Relaxed structures: CaB6

One point defect at a time was put into CaB6: B vacancy; Ca vacancy; B interstitial. The perfect cell has 56 atoms. Its lattice was held, and the atoms relaxed.

A neutral B vacancy in CaB6 (Pm-3m), 56-atom cell, relaxed in r2SCAN (VASP):
{"group": "P4mm", "cell": {"a": 8.276, "c": 8.276}, "sites": [["B", "1a", 0, 0, 0.3942], ["B", "1a", 0, 0, 0.609], ["B", "1a", 0, 0, 0.8947], ["B", "1b", 0.5, 0.5, 0.1007], ["B", "1b", 0.5, 0.5, 0.3991], ["B", "1b", 0.5, 0.5, 0.6009], ["B", "1b", 0.5, 0.5, 0.8986], ["B", "2c", 0, 0.5, 0.1003], ["B", "2c", 0, 0.5, 0.3989], ["B", "2c", 0, 0.5, 0.6007], ["B", "2c", 0, 0.5, 0.8991], ["B", "4e", 0, 0.1511, 0.2502], ["B", "4e", 0, 0.1525, 0.7554], ["B", "4e", 0, 0.3499, 0.2481], ["B", "4e", 0, 0.3522, 0.7505], ["B", "4f", 0.149, 0.5, 0.249], ["B", "4f", 0.1495, 0.5, 0.7502], ["B", "4f", 0.3509, 0.5, 0.7498], ["B", "4f", 0.3509, 0.5, 0.2498], ["Ca", "4d", 0.2499, 0.2499, 0.4929], ["Ca", "4d", 0.2546, 0.2546, 0.0052]]}

A neutral B vacancy in CaB6 (Pm-3m), 56-atom cell, relaxed in PBEsol (Quantum ESPRESSO):
{"group": "P4mm", "cell": {"a": 8.256, "c": 8.256}, "sites": [["B", "1a", 0, 0, 0.3942], ["B", "1a", 0, 0, 0.6093], ["B", "1a", 0, 0, 0.9009], ["B", "1b", 0.5, 0.5, 0.1005], ["B", "1b", 0.5, 0.5, 0.3992], ["B", "1b", 0.5, 0.5, 0.6007], ["B", "1b", 0.5, 0.5, 0.8987], ["B", "2c", 0, 0.5, 0.0998], ["B", "2c", 0, 0.5, 0.3988], ["B", "2c", 0, 0.5, 0.6005], ["B", "2c", 0, 0.5, 0.899], ["B", "4e", 0, 0.1513, 0.2496], ["B", "4e", 0, 0.1519, 0.7575], ["B", "4e", 0, 0.3499, 0.2477], ["B", "4e", 0, 0.3518, 0.7507], ["B", "4f", 0.1492, 0.5, 0.2487], ["B", "4f", 0.1495, 0.5, 0.7502], ["B", "4f", 0.3507, 0.5, 0.7498], ["B", "4f", 0.3508, 0.5, 0.2497], ["Ca", "4d", 0.2499, 0.2499, 0.4919], ["Ca", "4d", 0.2555, 0.2555, 0.0041]]}

A neutral Ca vacancy in CaB6 (Pm-3m), 56-atom cell, relaxed in r2SCAN (VASP):
{"group": "Pm-3m", "cell": {"a": 8.276}, "sites": [["B", "24m", 0.1003, 0.2496, 0.2496], ["B", "24m", 0.2506, 0.2506, 0.3998], ["Ca", "1b", 0.5, 0.5, 0.5], ["Ca", "3c", 0, 0.5, 0.5], ["Ca", "3d", 0, 0, 0.5]]}

A neutral Ca vacancy in CaB6 (Pm-3m), 56-atom cell, relaxed in PBEsol (Quantum ESPRESSO):
{"group": "Pm-3m", "cell": {"a": 8.256}, "sites": [["B", "24m", 0.1003, 0.2497, 0.2497], ["B", "24m", 0.2506, 0.2506, 0.4], ["Ca", "1b", 0.5, 0.5, 0.5], ["Ca", "3c", 0, 0.5, 0.5], ["Ca", "3d", 0, 0, 0.5]]}

A neutral B interstitial in CaB6 (Pm-3m), 56-atom cell, relaxed in r2SCAN (VASP):
57
Lattice="8.2764 0 0 0 8.2764 0 0 0 8.2764" pbc="T T T"
Ca 4.221 4.245 0.019
Ca 8.193 4.245 0.019
Ca 4.221 8.17 0.022
Ca 8.194 8.17 0.022
B 2.069 6.208 0.733
B 6.207 6.207 0.829
B 2.069 2.067 0.87
B 6.207 2.069 0.885
B 2.069 4.974 1.994
B 0.837 6.207 1.996
B 3.301 6.207 1.996
B 2.069 7.439 1.996
B 2.069 0.827 2.09
B 6.207 0.837 2.105
B 0.831 2.068 2.14
B 3.307 2.068 2.14
B 4.973 2.069 2.122
B 7.441 2.069 2.122
B 2.069 3.31 2.087
B 6.207 3.301 2.105
B 6.207 4.972 2.076
B 4.973 6.207 2.052
B 7.441 6.207 2.052
B 6.207 7.442 2.076
B 2.069 6.206 3.204
B 6.207 6.207 3.295
B 2.069 2.07 3.367
B 6.207 2.069 3.357
Ca 4.142 4.167 4.111
Ca 8.272 4.167 4.111
Ca 4.142 8.247 4.113
Ca 8.273 8.247 4.113
B 2.069 6.207 4.839
B 2.069 2.07 5.038
B 6.207 2.069 5.031
B 6.207 6.207 4.962
B 2.069 5.016 6.013
B 2.069 7.4 6.011
B 2.069 0.731 6.086
B 2.069 3.408 6.088
B 0.834 6.208 6.124
B 3.304 6.208 6.124
B 6.207 4.972 6.208
B 4.973 6.208 6.171
B 7.442 6.208 6.171
B 6.207 7.443 6.207
B 6.207 0.837 6.251
B 4.958 2.069 6.303
B 7.457 2.069 6.303
B 6.207 3.301 6.251
B 0.891 2.069 6.385
B 3.247 2.069 6.385
B 2.069 6.208 7.321
B 6.207 6.208 7.426
B 6.207 2.069 7.502
B 2.069 1.293 7.605
B 2.069 2.845 7.605

A neutral B interstitial in CaB6 (Pm-3m), 56-atom cell, relaxed in PBEsol (Quantum ESPRESSO):
57
Lattice="8.2555 0 0 0 8.2555 0 0 0 8.2555" pbc="T T T"
Ca 4.217 4.241 0.018
Ca 8.166 4.241 0.018
Ca 4.217 8.142 0.018
Ca 8.166 8.142 0.018
B 2.064 6.192 0.726
B 6.192 6.192 0.824
B 2.064 2.063 0.871
B 6.192 2.064 0.884
B 2.064 4.961 1.985
B 0.834 6.192 1.986
B 3.294 6.192 1.986
B 4.959 6.192 2.046
B 7.424 6.192 2.046
B 2.064 7.423 1.986
B 2.064 0.825 2.084
B 6.192 0.834 2.102
B 0.828 2.064 2.139
B 3.3 2.064 2.139
B 4.96 2.064 2.119
B 7.423 2.064 2.119
B 2.064 3.303 2.083
B 6.192 3.293 2.102
B 6.192 4.958 2.069
B 6.192 7.425 2.069
B 2.064 6.191 3.193
B 6.192 6.192 3.287
B 2.064 2.064 3.36
B 6.192 2.064 3.352
Ca 0 4.163 4.097
Ca 4.128 4.163 4.097
Ca 0 8.22 4.097
Ca 4.128 8.22 4.097
B 2.064 6.192 4.824
B 6.192 6.192 4.947
B 2.064 2.064 5.027
B 6.192 2.064 5.02
B 2.064 5.001 6.002
B 2.064 7.383 6.001
B 2.064 0.733 6.069
B 2.064 3.395 6.069
B 0.83 6.192 6.103
B 3.297 6.192 6.103
B 6.192 0.834 6.239
B 6.192 3.294 6.239
B 6.192 4.958 6.19
B 4.96 6.192 6.156
B 7.424 6.192 6.156
B 6.192 7.426 6.19
B 4.943 2.064 6.288
B 7.44 2.064 6.288
B 0.889 2.064 6.378
B 3.239 2.064 6.378
B 2.064 6.192 7.302
B 6.192 6.192 7.408
B 6.192 2.064 7.486
B 2.064 1.283 7.596
B 2.064 2.845 7.596
